Relaxed structures: SrRhGa

Biaxial strain was applied to SrRhGa in the (001) plane. Positive strain is tensile. Indices refer to the conventional cell of the ordered crystal (P4/nmm). The atoms and the rest of the lattice relaxed, so that the only stress is the imposed one.

SrRhGa (P4/nmm), relaxed in AM05 (VASP):
{"group": "P4/nmm", "origin": 2, "cell": {"a": 4.359, "c": 7.403}, "sites": [["Ga", "2c", 0.25, 0.25, 0.1638], ["Rh", "2a", 0.25, 0.75, 0], ["Sr", "2c", 0.25, 0.25, 0.6929]]}

SrRhGa (P4/nmm), relaxed in r2SCAN+SOC (our DFT code):
{"group": "P4/nmm", "origin": 2, "cell": {"a": 4.399, "c": 7.419}, "sites": [["Ga", "2c", 0.25, 0.25, 0.163], ["Rh", "2a", 0.25, 0.75, 0], ["Sr", "2c", 0.25, 0.25, 0.6946]]}

SrRhGa (P4/nmm), relaxed in OFR2 (VASP):
{"group": "P4/nmm", "origin": 2, "cell": {"a": 4.358, "c": 7.316}, "sites": [["Ga", "2c", 0.25, 0.25, 0.1671], ["Rh", "2a", 0.25, 0.75, 0], ["Sr", "2c", 0.25, 0.25, 0.6904]]}

SrRhGa (P4/nmm), -1.5% biaxial strain in the (001) plane, relaxed in r2SCAN (our DFT code):
{"group": "P4/nmm", "origin": 2, "cell": {"a": 4.332, "c": 7.562}, "sites": [["Ga", "2c", 0.25, 0.25, 0.163], ["Rh", "2a", 0.25, 0.75, 0], ["Sr", "2c", 0.25, 0.25, 0.6939]]}

SrRhGa (P4/nmm), -1.5% biaxial strain in the (001) plane, relaxed in PBEsol (our DFT code):
{"group": "P4/nmm", "origin": 2, "cell": {"a": 4.293, "c": 7.453}, "sites": [["Ga", "2c", 0.25, 0.25, 0.1676], ["Rh", "2a", 0.25, 0.75, 0], ["Sr", "2c", 0.25, 0.25, 0.6908]]}

SrRhGa (P4/nmm), -1.5% biaxial strain in the (001) plane, relaxed in AM05 (VASP):
{"group": "P4/nmm", "origin": 2, "cell": {"a": 4.294, "c": 7.535}, "sites": [["Ga", "2c", 0.25, 0.25, 0.1648], ["Rh", "2a", 0.25, 0.75, 0], ["Sr", "2c", 0.25, 0.25, 0.6917]]}

SrRhGa (P4/nmm), -1.5% biaxial strain in the (001) plane, relaxed in r2SCAN+SOC (our DFT code):
{"group": "P4/nmm", "origin": 2, "cell": {"a": 4.333, "c": 7.559}, "sites": [["Ga", "2c", 0.25, 0.25, 0.1632], ["Rh", "2a", 0.25, 0.75, 0], ["Sr", "2c", 0.25, 0.25, 0.6938]]}

SrRhGa (P4/nmm), -1.5% biaxial strain in the (001) plane, relaxed in OFR2 (VASP):
{"group": "P4/nmm", "origin": 2, "cell": {"a": 4.292, "c": 7.514}, "sites": [["Ga", "2c", 0.25, 0.25, 0.1655], ["Rh", "2a", 0.25, 0.75, 0], ["Sr", "2c", 0.25, 0.25, 0.6907]]}

SrRhGa (P4/nmm), -1.5% biaxial strain in the (001) plane, relaxed in HISS (our DFT code):
{"group": "P4/nmm", "origin": 2, "cell": {"a": 4.338, "c": 7.626}, "sites": [["Ga", "2c", 0.25, 0.25, 0.154], ["Rh", "2a", 0.25, 0.75, 0], ["Sr", "2c", 0.25, 0.25, 0.6973]]}

SrRhGa (P4/nmm), -1.5% biaxial strain in the (001) plane, relaxed in HSE06 (our DFT code):
{"group": "P4/nmm", "origin": 2, "cell": {"a": 4.348, "c": 7.619}, "sites": [["Ga", "2c", 0.25, 0.25, 0.1573], ["Rh", "2a", 0.25, 0.75, 0], ["Sr", "2c", 0.25, 0.25, 0.6956]]}

SrRhGa (P4/nmm), -1.5% biaxial strain in the (001) plane, relaxed in LDA (SIESTA):
{"group": "P4/nmm", "origin": 2, "cell": {"a": 4.26, "c": 7.24}, "sites": [["Ga", "2c", 0.25, 0.25, 0.1759], ["Rh", "2a", 0.25, 0.75, 0], ["Sr", "2c", 0.25, 0.25, 0.6876]]}

SrRhGa (P4/nmm), -0.75% biaxial strain in the (001) plane, relaxed in r2SCAN (our DFT code):
{"group": "P4/nmm", "origin": 2, "cell": {"a": 4.365, "c": 7.49}, "sites": [["Ga", "2c", 0.25, 0.25, 0.163], ["Rh", "2a", 0.25, 0.75, 0], ["Sr", "2c", 0.25, 0.25, 0.6942]]}

SrRhGa (P4/nmm), -0.75% biaxial strain in the (001) plane, relaxed in PBEsol (our DFT code):
{"group": "P4/nmm", "origin": 2, "cell": {"a": 4.326, "c": 7.387}, "sites": [["Ga", "2c", 0.25, 0.25, 0.1671], ["Rh", "2a", 0.25, 0.75, 0], ["Sr", "2c", 0.25, 0.25, 0.6916]]}

SrRhGa (P4/nmm), -0.75% biaxial strain in the (001) plane, relaxed in AM05 (VASP):
{"group": "P4/nmm", "origin": 2, "cell": {"a": 4.327, "c": 7.467}, "sites": [["Ga", "2c", 0.25, 0.25, 0.1643], ["Rh", "2a", 0.25, 0.75, 0], ["Sr", "2c", 0.25, 0.25, 0.6924]]}

SrRhGa (P4/nmm), -0.75% biaxial strain in the (001) plane, relaxed in r2SCAN+SOC (our DFT code):
{"group": "P4/nmm", "origin": 2, "cell": {"a": 4.366, "c": 7.486}, "sites": [["Ga", "2c", 0.25, 0.25, 0.1631], ["Rh", "2a", 0.25, 0.75, 0], ["Sr", "2c", 0.25, 0.25, 0.6942]]}

SrRhGa (P4/nmm), -0.75% biaxial strain in the (001) plane, relaxed in OFR2 (VASP):
{"group": "P4/nmm", "origin": 2, "cell": {"a": 4.325, "c": 7.398}, "sites": [["Ga", "2c", 0.25, 0.25, 0.1669], ["Rh", "2a", 0.25, 0.75, 0], ["Sr", "2c", 0.25, 0.25, 0.6903]]}

SrRhGa (P4/nmm), -0.75% biaxial strain in the (001) plane, relaxed in HISS (our DFT code):
{"group": "P4/nmm", "origin": 2, "cell": {"a": 4.372, "c": 7.561}, "sites": [["Ga", "2c", 0.25, 0.25, 0.1535], ["Rh", "2a", 0.25, 0.75, 0], ["Sr", "2c", 0.25, 0.25, 0.6976]]}

SrRhGa (P4/nmm), -0.75% biaxial strain in the (001) plane, relaxed in HSE06 (our DFT code):
{"group": "P4/nmm", "origin": 2, "cell": {"a": 4.381, "c": 7.554}, "sites": [["Ga", "2c", 0.25, 0.25, 0.1566], ["Rh", "2a", 0.25, 0.75, 0], ["Sr", "2c", 0.25, 0.25, 0.6963]]}

SrRhGa (P4/nmm), -0.75% biaxial strain in the (001) plane, relaxed in LDA (SIESTA):
{"group": "P4/nmm", "origin": 2, "cell": {"a": 4.292, "c": 7.182}, "sites": [["Ga", "2c", 0.25, 0.25, 0.1752], ["Rh", "2a", 0.25, 0.75, 0], ["Sr", "2c", 0.25, 0.25, 0.6886]]}

SrRhGa (P4/nmm), +0.75% biaxial strain in the (001) plane, relaxed in r2SCAN (our DFT code):
{"group": "P4/nmm", "origin": 2, "cell": {"a": 4.431, "c": 7.357}, "sites": [["Ga", "2c", 0.25, 0.25, 0.1628], ["Rh", "2a", 0.25, 0.75, 0], ["Sr", "2c", 0.25, 0.25, 0.6947]]}

SrRhGa (P4/nmm), +0.75% biaxial strain in the (001) plane, relaxed in PBEsol (our DFT code):
{"group": "P4/nmm", "origin": 2, "cell": {"a": 4.391, "c": 7.27}, "sites": [["Ga", "2c", 0.25, 0.25, 0.1662], ["Rh", "2a", 0.25, 0.75, 0], ["Sr", "2c", 0.25, 0.25, 0.6926]]}

SrRhGa (P4/nmm), +0.75% biaxial strain in the (001) plane, relaxed in AM05 (VASP):
{"group": "P4/nmm", "origin": 2, "cell": {"a": 4.392, "c": 7.345}, "sites": [["Ga", "2c", 0.25, 0.25, 0.1634], ["Rh", "2a", 0.25, 0.75, 0], ["Sr", "2c", 0.25, 0.25, 0.6934]]}

SrRhGa (P4/nmm), +0.75% biaxial strain in the (001) plane, relaxed in r2SCAN+SOC (our DFT code):
{"group": "P4/nmm", "origin": 2, "cell": {"a": 4.432, "c": 7.357}, "sites": [["Ga", "2c", 0.25, 0.25, 0.163], ["Rh", "2a", 0.25, 0.75, 0], ["Sr", "2c", 0.25, 0.25, 0.6948]]}

SrRhGa (P4/nmm), +0.75% biaxial strain in the (001) plane, relaxed in OFR2 (VASP):
{"group": "P4/nmm", "origin": 2, "cell": {"a": 4.39, "c": 7.265}, "sites": [["Ga", "2c", 0.25, 0.25, 0.1665], ["Rh", "2a", 0.25, 0.75, 0], ["Sr", "2c", 0.25, 0.25, 0.691]]}

SrRhGa (P4/nmm), +0.75% biaxial strain in the (001) plane, relaxed in HISS (our DFT code):
{"group": "P4/nmm", "origin": 2, "cell": {"a": 4.438, "c": 7.447}, "sites": [["Ga", "2c", 0.25, 0.25, 0.153], ["Rh", "2a", 0.25, 0.75, 0], ["Sr", "2c", 0.25, 0.25, 0.6978]]}

SrRhGa (P4/nmm), +0.75% biaxial strain in the (001) plane, relaxed in HSE06 (our DFT code):
{"group": "P4/nmm", "origin": 2, "cell": {"a": 4.447, "c": 7.441}, "sites": [["Ga", "2c", 0.25, 0.25, 0.1556], ["Rh", "2a", 0.25, 0.75, 0], ["Sr", "2c", 0.25, 0.25, 0.697]]}

SrRhGa (P4/nmm), +0.75% biaxial strain in the (001) plane, relaxed in LDA (SIESTA):
{"group": "P4/nmm", "origin": 2, "cell": {"a": 4.357, "c": 7.078}, "sites": [["Ga", "2c", 0.25, 0.25, 0.1741], ["Rh", "2a", 0.25, 0.75, 0], ["Sr", "2c", 0.25, 0.25, 0.6902]]}

SrRhGa (P4/nmm), +1.5% biaxial strain in the (001) plane, relaxed in r2SCAN (our DFT code):
{"group": "P4/nmm", "origin": 2, "cell": {"a": 4.464, "c": 7.299}, "sites": [["Ga", "2c", 0.25, 0.25, 0.1626], ["Rh", "2a", 0.25, 0.75, 0], ["Sr", "2c", 0.25, 0.25, 0.695]]}

SrRhGa (P4/nmm), +1.5% biaxial strain in the (001) plane, relaxed in PBEsol (our DFT code):
{"group": "P4/nmm", "origin": 2, "cell": {"a": 4.424, "c": 7.216}, "sites": [["Ga", "2c", 0.25, 0.25, 0.1657], ["Rh", "2a", 0.25, 0.75, 0], ["Sr", "2c", 0.25, 0.25, 0.693]]}

SrRhGa (P4/nmm), +1.5% biaxial strain in the (001) plane, relaxed in AM05 (VASP):
{"group": "P4/nmm", "origin": 2, "cell": {"a": 4.425, "c": 7.289}, "sites": [["Ga", "2c", 0.25, 0.25, 0.163], ["Rh", "2a", 0.25, 0.75, 0], ["Sr", "2c", 0.25, 0.25, 0.6937]]}

SrRhGa (P4/nmm), +1.5% biaxial strain in the (001) plane, relaxed in r2SCAN+SOC (our DFT code):
{"group": "P4/nmm", "origin": 2, "cell": {"a": 4.465, "c": 7.3}, "sites": [["Ga", "2c", 0.25, 0.25, 0.1629], ["Rh", "2a", 0.25, 0.75, 0], ["Sr", "2c", 0.25, 0.25, 0.6951]]}

SrRhGa (P4/nmm), +1.5% biaxial strain in the (001) plane, relaxed in OFR2 (VASP):
{"group": "P4/nmm", "origin": 2, "cell": {"a": 4.423, "c": 7.207}, "sites": [["Ga", "2c", 0.25, 0.25, 0.166], ["Rh", "2a", 0.25, 0.75, 0], ["Sr", "2c", 0.25, 0.25, 0.6913]]}

SrRhGa (P4/nmm), +1.5% biaxial strain in the (001) plane, relaxed in HISS (our DFT code):
{"group": "P4/nmm", "origin": 2, "cell": {"a": 4.471, "c": 7.391}, "sites": [["Ga", "2c", 0.25, 0.25, 0.1528], ["Rh", "2a", 0.25, 0.75, 0], ["Sr", "2c", 0.25, 0.25, 0.6978]]}

SrRhGa (P4/nmm), +1.5% biaxial strain in the (001) plane, relaxed in HSE06 (our DFT code):
{"group": "P4/nmm", "origin": 2, "cell": {"a": 4.48, "c": 7.382}, "sites": [["Ga", "2c", 0.25, 0.25, 0.1558], ["Rh", "2a", 0.25, 0.75, 0], ["Sr", "2c", 0.25, 0.25, 0.6968]]}

SrRhGa (P4/nmm), +1.5% biaxial strain in the (001) plane, relaxed in LDA (SIESTA):
{"group": "P4/nmm", "origin": 2, "cell": {"a": 4.39, "c": 7.03}, "sites": [["Ga", "2c", 0.25, 0.25, 0.1736], ["Rh", "2a", 0.25, 0.75, 0], ["Sr", "2c", 0.25, 0.25, 0.6909]]}

SrRhGa (P4/nmm), +1.5% biaxial strain in the (001) plane, other dimensions held, relaxed in r2SCAN (our DFT code):
{"group": "P4/nmm", "origin": 2, "cell": {"a": 4.464, "c": 7.422}, "sites": [["Ga", "2c", 0.25, 0.25, 0.1595], ["Rh", "2a", 0.25, 0.75, 0], ["Sr", "2c", 0.25, 0.25, 0.6978]]}

SrRhGa (P4/nmm), +1.5% biaxial strain in the (001) plane, other dimensions held, relaxed in PBEsol (our DFT code):
{"group": "P4/nmm", "origin": 2, "cell": {"a": 4.424, "c": 7.327}, "sites": [["Ga", "2c", 0.25, 0.25, 0.1628], ["Rh", "2a", 0.25, 0.75, 0], ["Sr", "2c", 0.25, 0.25, 0.6955]]}

SrRhGa (P4/nmm), +1.5% biaxial strain in the (001) plane, other dimensions held, relaxed in AM05 (VASP):
{"group": "P4/nmm", "origin": 2, "cell": {"a": 4.425, "c": 7.403}, "sites": [["Ga", "2c", 0.25, 0.25, 0.1602], ["Rh", "2a", 0.25, 0.75, 0], ["Sr", "2c", 0.25, 0.25, 0.6962]]}

SrRhGa (P4/nmm), +1.5% biaxial strain in the (001) plane, other dimensions held, relaxed in r2SCAN+SOC (our DFT code):
{"group": "P4/nmm", "origin": 2, "cell": {"a": 4.465, "c": 7.42}, "sites": [["Ga", "2c", 0.25, 0.25, 0.1599], ["Rh", "2a", 0.25, 0.75, 0], ["Sr", "2c", 0.25, 0.25, 0.6978]]}

SrRhGa (P4/nmm), +1.5% biaxial strain in the (001) plane, other dimensions held, relaxed in OFR2 (VASP):
{"group": "P4/nmm", "origin": 2, "cell": {"a": 4.423, "c": 7.317}, "sites": [["Ga", "2c", 0.25, 0.25, 0.163], ["Rh", "2a", 0.25, 0.75, 0], ["Sr", "2c", 0.25, 0.25, 0.6937]]}

SrRhGa (P4/nmm), +1.5% biaxial strain in the (001) plane, other dimensions held, relaxed in HISS (our DFT code):
{"group": "P4/nmm", "origin": 2, "cell": {"a": 4.471, "c": 7.505}, "sites": [["Ga", "2c", 0.25, 0.25, 0.1499], ["Rh", "2a", 0.25, 0.75, 0], ["Sr", "2c", 0.25, 0.25, 0.7004]]}

SrRhGa (P4/nmm), +1.5% biaxial strain in the (001) plane, other dimensions held, relaxed in HSE06 (our DFT code):
{"group": "P4/nmm", "origin": 2, "cell": {"a": 4.48, "c": 7.5}, "sites": [["Ga", "2c", 0.25, 0.25, 0.1528], ["Rh", "2a", 0.25, 0.75, 0], ["Sr", "2c", 0.25, 0.25, 0.6994]]}

SrRhGa (P4/nmm), +1.5% biaxial strain in the (001) plane, other dimensions held, relaxed in LDA (SIESTA):
{"group": "P4/nmm", "origin": 2, "cell": {"a": 4.39, "c": 7.128}, "sites": [["Ga", "2c", 0.25, 0.25, 0.1711], ["Rh", "2a", 0.25, 0.75, 0], ["Sr", "2c", 0.25, 0.25, 0.6929]]}
